CaIn2SiGe (I4mm)

This crystal was modelled from EuIn2SiGe (I4mm; itself made from EuZn2Ge2 by substitution) by replacing Eu by Ca.

How was it computed?
PBEsol: plane-wave DFT (VASP), gave the structure
SevenNet-0: machine-learned potential, relaxed for itself

Computing times, on virtual CPUs of a shared server
Method | k-points | Work | Runs | Total CPU time
PBEsol (VASP) | 8×8×8 | 5 cells of 5 atoms, relaxed | 39 | 78 min
r2SCAN (VASP) | 8×8×8 | 5 cells of 5 atoms, fixed geometry | 14 | 68 min
SevenNet-0 | n/a | 5 cells of 5 atoms, relaxed, some with phonons and elastic constants | 153 | 0.5 min
This crystal was computed as one of a series. A total includes any relaxation, mostly from another method's geometry, and further runs for band edges, spin states, other properties or references, whose cells and meshes can differ.

A machine-learned potential finds that this structure, once disturbed, distorts and gains at least 39 meV per atom. The density of states is a broadened average over interpolated bands, and can be 20% or more from the value at the Fermi level itself.

What does the calculation predict?
Formation energy (eV/atom): PBEsol gives −0.128, SevenNet-0 gives −0.125
Volume per atom (Å³): PBEsol gives 23.52, SevenNet-0 gives 25.04
Density of states at E_F (states/eV per atom): PBEsol gives 0.42

It has no band gap in PBEsol.

What is known of its stability?
At 0 K, SevenNet-0 finds it unstable against strain.

Where are the atoms?
The crystal is tetragonal (I4mm). Its primitive cell in POSCAR format:
CaIn2SiGe
1.0
0 -4.3023 0
-4.3023 0 0
2.1511 -2.1511 -6.3521
Si Ge In Ca
1 1 2 1
Direct
0.5957 0.4043 0.8087
0.4066 0.5934 0.1868
0.2467 0.2533 0.5066
0.7467 0.7533 0.5066
0.0043 0.9957 0.9914